Relaxed structures: KLi2As

In KLi2As, one Li atom in 32 was replaced by Mn or Zn. All runs used one cell of 64 atoms, in which the atoms and the lattice relaxed.

KLi2As (Pmmn), relaxed in r2SCAN:
{"group": "Pmmn", "origin": 2, "cell": {"a": 4.445, "b": 6.67, "c": 6.278}, "sites": [["As", "2b", 0.25, 0.75, 0.6619], ["K", "2a", 0.25, 0.25, 0.9016], ["Li", "4e", 0.25, 0.0546, 0.4041]]}

Mn substituting for Li in KLi2As (Pmmn), 1 in 32, spin-polarized, relaxed in r2SCAN:
64
Lattice="0 -0.032 12.7149 8.8841 6.6263 6.3411 -8.8841 6.6583 -6.3738" pbc="T T T"
As -6.663 6.694 -4.284
As -4.446 3.366 -2.167
As -4.48 9.926 -2.198
K -8.828 6.658 -0.574
K -4.498 6.658 -0.574
K -2.246 3.34 0.579
K -2.225 9.948 0.611
As 2.221 6.655 2.141
As -2.221 6.616 2.182
As -6.663 6.6 2.285
Li -0.044 1.3 2.47
Li 0.006 5.334 2.541
Li -0.009 11.995 2.538
Li -4.449 5.304 2.616
Li -4.449 7.919 2.603
Li -0.002 7.941 2.573
Li 2.221 4.641 3.746
Li -2.222 11.294 3.746
Li -2.221 1.954 3.775
Mn 2.221 1.962 3.758
Li -2.21 4.574 3.78
Li -2.219 8.683 3.768
Li 2.221 8.709 3.754
Li 2.221 11.339 3.807
As 0.038 3.267 4.176
As 0.003 9.992 4.174
K -4.435 6.621 5.682
K 0.011 6.643 5.707
K 4.431 6.643 5.707
K -2.196 9.967 6.92
K 2.221 3.228 6.974
K -2.217 3.29 6.985
K 2.221 9.96 6.956
As -2.214 6.618 8.425
As 2.221 6.627 8.441
As 6.656 6.618 8.425
Li -4.398 7.926 8.811
Li -4.433 5.337 8.911
Li 0.003 5.324 8.883
Li 4.439 5.324 8.883
Li 0.002 7.919 8.896
Li 4.44 7.919 8.896
Li 0.007 1.261 8.977
Li 0.007 11.93 8.958
Li -2.223 2.025 10.142
Li -2.22 4.636 10.12
Li 2.221 4.623 10.095
Li -2.221 8.58 10.116
Li 2.221 8.599 10.129
Li -2.232 11.2 10.121
Li 2.221 2.018 10.179
Li 2.221 11.19 10.186
As -0.006 3.331 10.549
As 4.448 3.331 10.549
As -0.019 9.892 10.585
As 4.462 9.892 10.585
K -0.007 13.247 12.023
K -0.007 6.614 12.097
K 4.449 6.614 12.097
K 2.221 3.337 13.267
K 2.221 9.926 13.338
As 6.663 6.584 14.897
Li 4.436 5.302 15.256
Li 4.444 7.909 15.288

Mn substituting for Li in KLi2As (Pmmn), 1 in 32, spin-polarized, relaxed in PBEsol:
64
Lattice="0 -0.0265 12.6726 8.8394 6.5467 6.3227 -8.8394 6.5732 -6.3499" pbc="T T T"
As -6.63 6.63 -4.205
As -4.422 3.31 -2.131
As -4.477 9.795 -2.147
K -8.756 6.583 -0.596
K -4.503 6.583 -0.596
K -2.236 3.297 0.575
K -2.209 9.824 0.62
As -2.207 6.527 2.141
As 2.21 6.578 2.091
As -6.63 6.517 2.217
Li -0.035 1.312 2.464
Li 0.013 5.243 2.513
Li -0.008 11.841 2.539
Li -4.42 5.225 2.586
Li -4.423 7.828 2.567
Li -0.002 7.846 2.55
Mn 2.21 2.002 3.718
Li 2.21 4.623 3.747
Li -2.206 1.921 3.789
Li -2.19 4.53 3.785
Li -2.208 8.554 3.768
Li 2.21 8.568 3.758
Li -2.211 11.162 3.757
Li 2.21 11.173 3.809
As 0.058 3.222 4.203
As 0.002 9.857 4.191
K -4.413 6.543 5.678
K 0.003 6.564 5.701
K 4.417 6.564 5.701
K 2.21 3.212 6.948
K -2.184 9.844 6.897
K 2.21 9.829 6.933
K -2.211 3.251 6.97
As -2.208 6.545 8.387
As 6.628 6.545 8.387
As 2.21 6.554 8.396
Li 0.001 5.251 8.846
Li 4.419 5.251 8.846
Li -4.385 7.859 8.786
Li 0.003 1.255 8.916
Li -4.412 5.267 8.888
Li 0 7.843 8.864
Li 4.42 7.843 8.864
Li 0.001 11.771 8.909
Li -2.211 1.981 10.118
Li 2.21 1.978 10.138
Li -2.209 4.589 10.107
Li 2.21 4.579 10.077
Li -2.214 8.467 10.112
Li 2.21 8.487 10.121
Li -2.23 11.076 10.108
Li 2.21 11.071 10.155
As -0.006 3.284 10.531
As 4.426 3.284 10.531
As -0.02 9.781 10.585
As 4.44 9.781 10.585
K -0.01 6.536 12.059
K 4.43 6.536 12.059
K 2.21 3.307 13.212
K 2.21 9.804 13.297
As 6.627 6.5 14.814
Li 4.407 5.216 15.185
Li 4.422 7.82 15.223
K 8.833 6.517 18.351

Zn substituting for Li in KLi2As (Pmmn), 1 in 32, relaxed in r2SCAN:
64
Lattice="0 -0.0157 12.6981 8.8824 6.6301 6.341 -8.8824 6.6458 -6.3571" pbc="T T T"
As -6.662 6.698 -4.316
As -4.45 3.37 -2.173
As -4.484 9.911 -2.18
K -8.879 6.64 -0.563
K -4.445 6.64 -0.563
K -2.235 3.329 0.587
K -2.225 9.948 0.611
As -6.662 6.623 2.237
As -2.219 6.629 2.178
As 2.221 6.635 2.169
Li -0.001 1.293 2.523
Li -0.013 11.979 2.514
Li -4.457 5.319 2.599
Li 0.008 5.344 2.556
Li -4.449 7.933 2.608
Li 0.003 7.946 2.572
Li 2.221 4.558 3.749
Li -2.218 1.965 3.759
Li -2.23 4.59 3.759
Li -2.213 8.691 3.77
Li 2.221 8.72 3.754
Li -2.22 11.295 3.755
Li 2.221 11.366 3.811
Zn 2.221 1.822 3.912
As 0.043 3.266 4.177
As 0.008 10 4.168
K -4.393 6.641 5.681
K 0.035 6.647 5.702
K 4.406 6.647 5.702
K -2.206 9.959 6.928
K 2.221 3.224 6.97
K -2.216 3.302 6.968
K 2.221 9.978 6.957
As -2.22 6.629 8.426
As 2.221 6.632 8.444
As 6.661 6.629 8.426
Li -4.429 5.333 8.871
Li 0.003 5.332 8.887
Li 4.438 5.332 8.887
Li -4.44 7.923 8.864
Li 0 7.923 8.888
Li 4.441 7.923 8.888
Li 0.016 11.949 8.94
Li 0.008 1.287 8.965
Li -2.228 2.045 10.127
Li -2.221 4.65 10.113
Li 2.221 4.617 10.098
Li -2.223 8.595 10.1
Li 2.221 8.633 10.103
Li -2.211 11.22 10.1
Li 2.221 2.007 10.198
Li 2.221 11.244 10.205
As -0.008 3.341 10.555
As 4.449 3.341 10.555
As -0.02 9.909 10.562
As 4.461 9.909 10.562
K 0.013 6.622 12.085
K 4.429 6.622 12.085
K 2.221 3.298 13.309
K 2.221 9.939 13.314
As 6.66 6.614 14.876
Li 4.433 5.328 15.254
Li 4.438 7.93 15.27
K 8.834 6.625 18.379

Zn substituting for Li in KLi2As (Pmmn), 1 in 32, relaxed in PBEsol:
64
Lattice="0 -0.0093 12.6549 8.8386 6.5735 6.3227 -8.8386 6.5828 -6.3322" pbc="T T T"
As -6.629 6.643 -4.226
As -4.427 3.318 -2.146
K -8.813 6.576 -0.585
K -4.444 6.576 -0.585
K -2.227 3.299 0.583
K -2.21 9.858 0.62
As -2.208 6.567 2.134
As 2.21 6.574 2.122
As -6.629 6.566 2.175
Li -0.01 1.295 2.52
Li 0.009 5.286 2.527
Li 0.001 7.879 2.541
Li -0.011 11.855 2.514
Li -4.434 5.261 2.56
Li -4.426 7.866 2.576
Li -2.21 1.946 3.77
Zn 2.21 1.906 3.84
Li -2.22 4.571 3.756
Li 2.21 4.587 3.775
Li -2.204 8.588 3.77
Li 2.21 8.601 3.759
Li -2.209 11.192 3.769
Li 2.21 11.223 3.824
As 0.052 3.251 4.199
As 4.367 3.251 4.199
As 0.008 9.892 4.177
K -4.378 6.579 5.679
K 0.021 6.601 5.7
K 4.398 6.601 5.7
K -2.192 9.873 6.905
K 2.21 9.878 6.945
K 2.21 3.218 6.966
K -2.209 3.276 6.952
As -2.212 6.573 8.403
As 2.21 6.575 8.41
As 6.632 6.573 8.403
Li -4.408 5.272 8.847
Li -4.409 7.868 8.842
Li 0.007 1.283 8.909
Li 0.002 5.277 8.857
Li 4.417 5.277 8.857
Li -0.001 7.869 8.855
Li 4.42 7.869 8.855
Li 0.015 11.834 8.883
Li -2.216 2.005 10.102
Li -2.21 4.609 10.101
Li 2.21 4.581 10.084
Li -2.21 8.52 10.093
Li 2.21 8.559 10.088
Li -2.199 11.145 10.078
Li 2.21 1.967 10.17
Li 2.21 11.174 10.183
As -0.006 3.302 10.538
As 4.425 3.302 10.538
As -0.02 9.835 10.545
As 4.439 9.835 10.545
K 0.006 6.568 12.037
K 4.413 6.568 12.037
K 2.21 3.289 13.252
K 2.21 9.839 13.27
As 6.628 6.558 14.789
Li 4.41 5.276 15.182
Li 4.418 7.87 15.196
K 8.797 6.57 18.334
